Relaxed structures: Co3NiAl3

The amount of Ru in Co3NiAl3 was varied, by putting it in place of one Co atom (site 1 of 3) in cells of 28 and 14 atoms. In each cell the atoms and the lattice relaxed.

Ru substituting for Co (site 1 of 3) in Co3NiAl3 (R3m), 8.33% Ru, spin-polarized, relaxed in PBEsol:
{"group": "R3m", "cell": {"a": 5.302, "c": 41.972}, "sites": [["Al", "3a", 0, 0, 0.0054], ["Al", "3a", 0, 0, 0.2801], ["Al", "3a", 0, 0, 0.4294], ["Al", "9b", 0.0002, 0.5001, 0.2806], ["Al", "9b", 0.0042, 0.5021, 0.0039], ["Al", "9b", 0.1682, 0.3364, 0.7639], ["Co", "3a", 0, 0, 0.1441], ["Co", "3a", 0, 0, 0.568], ["Co", "9b", 0.0019, 0.5009, 0.568], ["Co", "9b", 0.0034, 0.5017, 0.1441], ["Co", "9b", 0.1673, 0.3346, 0.0503], ["Ni", "3a", 0, 0, 0.8557], ["Ni", "9b", 0.0009, 0.5004, 0.8561], ["Ru", "3a", 0, 0, 0.7169]]}

Ru substituting for Co (site 1 of 3) in Co3NiAl3 (R3m), 8.33% Ru, spin-polarized, relaxed in r2SCAN (doubtful):
{"group": "R3m", "cell": {"a": 5.359, "c": 42.422}, "sites": [["Al", "3a", 0, 0, 0.0036], ["Al", "3a", 0, 0, 0.2809], ["Al", "3a", 0, 0, 0.4296], ["Al", "9b", 0.0003, 0.5002, 0.2811], ["Al", "9b", 0.0033, 0.5017, 0.0033], ["Al", "9b", 0.1682, 0.3365, 0.7638], ["Co", "3a", 0, 0, 0.1445], ["Co", "3a", 0, 0, 0.5681], ["Co", "9b", 0.0007, 0.5003, 0.5681], ["Co", "9b", 0.0008, 0.5004, 0.7165], ["Co", "9b", 0.0013, 0.5006, 0.1444], ["Ni", "3a", 0, 0, 0.8561], ["Ni", "9b", 0.0011, 0.5005, 0.8564], ["Ru", "3a", 0, 0, 0.7166]]}

Ru substituting for Co (site 1 of 3) in Co3NiAl3 (R3m), 16.7% Ru, spin-polarized, relaxed in PBEsol:
14
Lattice="1.3334 2.3095 0 -2.6668 0 0 0 1.5397 28.056" pbc="T T T"
Al -1.333 0.77 2.153
Co 0 1.54 4.072
Ni -1.333 2.31 5.965
Co -1.333 0.77 7.856
Al 0 1.54 9.816
Ru -1.333 2.31 11.904
Al -1.333 0.77 13.978
Al 0 1.54 16.357
Co -1.333 2.31 18.276
Ni 0 3.079 20.171
Co 0 1.54 22.061
Al -1.333 2.31 24.04
Co 0 3.079 25.947
Al 0 1.54 27.826

Ru substituting for Co (site 1 of 3) in Co3NiAl3 (R3m), 16.7% Ru, spin-polarized, relaxed in r2SCAN (doubtful):
14
Lattice="1.3473 2.3337 0 -2.6947 0 0 0 1.5558 28.2754" pbc="T T T"
Al -1.347 0.778 2.139
Co 0 1.556 4.113
Ni -1.347 2.334 6.021
Co -1.347 0.778 7.93
Al 0 1.556 9.946
Ru -1.347 2.334 12.012
Al -1.347 0.778 14.068
Al 0 1.556 16.424
Co -1.347 2.334 18.402
Ni 0 3.112 20.309
Co 0 1.556 22.219
Al -1.347 2.334 24.257
Co 0 3.112 26.171
Al 0 1.556 28.056
